Relaxed structures: Sr2TiSnO6

In Sr2TiSnO6, every Ti atom was replaced by Zr, Ru or Hf. Each began in the structure of Sr2TiSnO6, and the atoms and the lattice relaxed within its symmetry.

Sr2ZrSnO6 (I4/m), held on the lattice of Sr2TiSnO6, relaxed in PBE:
{"group": "I4/m", "cell": {"a": 5.647, "c": 8.107}, "sites": [["O", "4e", 0, 0, 0.2511], ["O", "8h", 0.1905, 0.3071, 0.5], ["Sn", "2b", 0, 0, 0.5], ["Sr", "4d", 0, 0.5, 0.25], ["Zr", "2a", 0, 0, 0]]}
